Crystal record: ScIn5B2N8 (P3m1)

ScIn5B2N8 was modelled from ScAl5B2N8 (P3m1; itself made from AlN by substitution) by replacing Al by In.

HSE06: hybrid DFT (VASP), gave the structure
r2SCAN: meta-GGA DFT (VASP), relaxed for itself
PET-OMat-S: machine-learned potential, relaxed for itself

Computing times, on virtual CPUs of a shared Intel Xeon server
Method | k-points | One run
HSE06 (VASP) | 5×5×1 | 9 min on 16 CPUs
r2SCAN (VASP) | 8×8×1 | 5.1 min on 1 CPU
LAK (VASP) | 8×8×1 | 4.9 min on 8 CPUs
TM (VASP) | 8×8×1 | 2.9 min on 2 CPUs
r2SCANh (VASP) | 5×5×1 | 5 min on 16 CPUs
PET-OMat-S | n/a | under 1 s on 1 CPU
One run is the wall time to compute the 16-atom cell from scratch, at fixed geometry with those k-points, plus any analysis of its bands, orbitals and charges, which differs between methods. Semilocal runs correct the energies, forces and stresses of HSE06 (VASP) for a coarse k-mesh, and a single run's time leaves them out.

A machine-learned potential finds that this structure, once disturbed, distorts and gains at least 295 meV per atom. The HSE06 k-mesh is coarse, which can put its gap about 0.05 eV off.

The crystal is trigonal (P3m1). Its primitive cell in extended XYZ format, in Å:
16
Lattice="3.3733 0 0 -1.6866 2.9213 0 0 0 21.3159" pbc="T T T"
B 1.687 0.974 2.525
B 1.687 0.974 19.201
N 1.687 0.974 3.979
N 0 1.948 2.006
N 1.687 0.974 9.824
N 0 1.948 6.868
N 1.687 0.974 15.732
N 0 1.948 12.778
N 1.687 0.974 20.618
N 0 1.948 18.704
In 0 1.948 4.74
In 1.687 0.974 7.699
In 0 1.948 10.653
In 1.687 0.974 13.608
In 0 1.948 16.563
Sc 0 1.948 21.228

Property | HSE06 | r2SCAN | PET-OMat-S
Band gap (eV) | 1.21 | 0.50 | n/a
Formation energy (eV/atom) | −0.028 | −0.163 | −0.030
Volume per atom (Å³) | 13.13 | 13.29 | 13.58
Harmonic-mean electron mass (m_e) | 0.175 | 0.115 | n/a
Harmonic-mean hole mass (m_e) | 0.45 | 0.35 | n/a

In HSE06 the gap is direct; the valence edge is mainly N p; the conduction edge is mainly N s and In s.

At 0 K, PET-OMat-S finds it unstable, with imaginary vibration at the zone centre (down to 352i cm⁻¹).